Relaxed structures: Y2NiZn

The amount of Cu in Y2NiZn was varied, by putting it in place of one Ni atom in cells of 32 and 16 atoms. In each cell the atoms and the lattice relaxed.

Y2NiZn (Fm-3m), relaxed in vdW-DF2 (VASP):
{"group": "Fm-3m", "cell": {"a": 7.093}, "sites": [["Ni", "4a", 0, 0, 0], ["Y", "8c", 0.25, 0.25, 0.25], ["Zn", "4b", 0, 0, 0.5]]}

Y2NiZn (Fm-3m), relaxed in WC (GPAW):
{"group": "Fm-3m", "cell": {"a": 6.851}, "sites": [["Ni", "4a", 0, 0, 0], ["Y", "8c", 0.25, 0.25, 0.25], ["Zn", "4b", 0, 0, 0.5]]}

Y2NiZn (Fm-3m), relaxed in TPSS (VASP):
{"group": "Fm-3m", "cell": {"a": 6.892}, "sites": [["Ni", "4a", 0, 0, 0], ["Y", "8c", 0.25, 0.25, 0.25], ["Zn", "4b", 0, 0, 0.5]]}

Y2NiZn (Fm-3m), relaxed in HSEsol (our DFT code):
{"group": "Fm-3m", "cell": {"a": 6.876}, "sites": [["Ni", "4a", 0, 0, 0], ["Y", "8c", 0.25, 0.25, 0.25], ["Zn", "4b", 0, 0, 0.5]]}

Y2NiZn (Fm-3m), relaxed in LDA (SIESTA):
{"group": "Fm-3m", "cell": {"a": 6.719}, "sites": [["Ni", "4a", 0, 0, 0], ["Y", "8c", 0.25, 0.25, 0.25], ["Zn", "4b", 0, 0, 0.5]]}

Cu substituting for Ni in Y2NiZn (Fm-3m), 12.5% Cu, relaxed in r2SCAN (our DFT code):
{"group": "Fm-3m", "cell": {"a": 13.882}, "sites": [["Cu", "4a", 0, 0, 0], ["Ni", "4b", 0, 0, 0.5], ["Ni", "24d", 0, 0.25, 0.25], ["Y", "32f", 0.1245, 0.1245, 0.3755], ["Y", "32f", 0.1263, 0.1263, 0.1263], ["Zn", "8c", 0.25, 0.25, 0.25], ["Zn", "24e", 0, 0, 0.2486]]}

Cu substituting for Ni in Y2NiZn (Fm-3m), 12.5% Cu, relaxed in PBEsol (our DFT code):
{"group": "Fm-3m", "cell": {"a": 13.726}, "sites": [["Cu", "4a", 0, 0, 0], ["Ni", "4b", 0, 0, 0.5], ["Ni", "24d", 0, 0.25, 0.25], ["Y", "32f", 0.1245, 0.1245, 0.3755], ["Y", "32f", 0.1263, 0.1263, 0.1263], ["Zn", "8c", 0.25, 0.25, 0.25], ["Zn", "24e", 0, 0, 0.2484]]}

Cu substituting for Ni in Y2NiZn (Fm-3m), 12.5% Cu, relaxed in vdW-DF2 (VASP):
{"group": "Fm-3m", "cell": {"a": 14.214}, "sites": [["Cu", "4a", 0, 0, 0], ["Ni", "4b", 0, 0, 0.5], ["Ni", "24d", 0, 0.25, 0.25], ["Y", "32f", 0.1245, 0.1245, 0.3755], ["Y", "32f", 0.1265, 0.1265, 0.1265], ["Zn", "8c", 0.25, 0.25, 0.25], ["Zn", "24e", 0, 0, 0.2482]]}

Cu substituting for Ni in Y2NiZn (Fm-3m), 12.5% Cu, relaxed in HSE06 (our DFT code):
{"group": "Fm-3m", "cell": {"a": 13.955}, "sites": [["Cu", "4a", 0, 0, 0], ["Ni", "4b", 0, 0, 0.5], ["Ni", "24d", 0, 0.25, 0.25], ["Y", "32f", 0.1244, 0.1244, 0.3756], ["Y", "32f", 0.1266, 0.1266, 0.1266], ["Zn", "8c", 0.25, 0.25, 0.25], ["Zn", "24e", 0, 0, 0.2481]]}

Cu substituting for Ni in Y2NiZn (Fm-3m), 12.5% Cu, relaxed in HSEsol (our DFT code):
{"group": "Fm-3m", "cell": {"a": 13.786}, "sites": [["Cu", "4a", 0, 0, 0], ["Ni", "4b", 0, 0, 0.5], ["Ni", "24d", 0, 0.25, 0.25], ["Y", "32f", 0.1244, 0.1244, 0.3756], ["Y", "32f", 0.1265, 0.1265, 0.1265], ["Zn", "8c", 0.25, 0.25, 0.25], ["Zn", "24e", 0, 0, 0.2481]]}

Cu substituting for Ni in Y2NiZn (Fm-3m), 12.5% Cu, relaxed in LDA (SIESTA):
{"group": "Fm-3m", "cell": {"a": 13.461}, "sites": [["Cu", "4a", 0, 0, 0], ["Ni", "4b", 0, 0, 0.5], ["Ni", "24d", 0, 0.25, 0.25], ["Y", "32f", 0.1244, 0.1244, 0.3756], ["Y", "32f", 0.1264, 0.1264, 0.1264], ["Zn", "8c", 0.25, 0.25, 0.25], ["Zn", "24e", 0, 0, 0.2475]]}

Cu substituting for Ni in Y2NiZn (Fm-3m), 25% Cu, relaxed in r2SCAN (our DFT code):
{"group": "Pm-3m", "cell": {"a": 6.952}, "sites": [["Cu", "1a", 0, 0, 0], ["Ni", "3c", 0, 0.5, 0.5], ["Y", "8g", 0.2517, 0.2517, 0.2517], ["Zn", "1b", 0.5, 0.5, 0.5], ["Zn", "3d", 0, 0, 0.5]]}

Cu substituting for Ni in Y2NiZn (Fm-3m), 25% Cu, relaxed in PBEsol (our DFT code):
{"group": "Pm-3m", "cell": {"a": 6.872}, "sites": [["Cu", "1a", 0, 0, 0], ["Ni", "3c", 0, 0.5, 0.5], ["Y", "8g", 0.2517, 0.2517, 0.2517], ["Zn", "1b", 0.5, 0.5, 0.5], ["Zn", "3d", 0, 0, 0.5]]}

Cu substituting for Ni in Y2NiZn (Fm-3m), 25% Cu, relaxed in vdW-DF2 (VASP):
{"group": "Pm-3m", "cell": {"a": 7.118}, "sites": [["Cu", "1a", 0, 0, 0], ["Ni", "3c", 0, 0.5, 0.5], ["Y", "8g", 0.2517, 0.2517, 0.2517], ["Zn", "1b", 0.5, 0.5, 0.5], ["Zn", "3d", 0, 0, 0.5]]}

Cu substituting for Ni in Y2NiZn (Fm-3m), 25% Cu, relaxed in TPSS (VASP):
{"group": "Pm-3m", "cell": {"a": 6.916}, "sites": [["Cu", "1a", 0, 0, 0], ["Ni", "3c", 0, 0.5, 0.5], ["Y", "8g", 0.2516, 0.2516, 0.2516], ["Zn", "1b", 0.5, 0.5, 0.5], ["Zn", "3d", 0, 0, 0.5]]}

Cu substituting for Ni in Y2NiZn (Fm-3m), 25% Cu, relaxed in HSE06 (our DFT code):
{"group": "Pm-3m", "cell": {"a": 6.992}, "sites": [["Cu", "1a", 0, 0, 0], ["Ni", "3c", 0, 0.5, 0.5], ["Y", "8g", 0.2516, 0.2516, 0.2516], ["Zn", "1b", 0.5, 0.5, 0.5], ["Zn", "3d", 0, 0, 0.5]]}

Cu substituting for Ni in Y2NiZn (Fm-3m), 25% Cu, relaxed in HSEsol (our DFT code):
{"group": "Pm-3m", "cell": {"a": 6.907}, "sites": [["Cu", "1a", 0, 0, 0], ["Ni", "3c", 0, 0.5, 0.5], ["Y", "8g", 0.2516, 0.2516, 0.2516], ["Zn", "1b", 0.5, 0.5, 0.5], ["Zn", "3d", 0, 0, 0.5]]}

Cu substituting for Ni in Y2NiZn (Fm-3m), 25% Cu, relaxed in LDA (SIESTA):
{"group": "Pm-3m", "cell": {"a": 6.741}, "sites": [["Cu", "1a", 0, 0, 0], ["Ni", "3c", 0, 0.5, 0.5], ["Y", "8g", 0.2516, 0.2516, 0.2516], ["Zn", "1b", 0.5, 0.5, 0.5], ["Zn", "3d", 0, 0, 0.5]]}
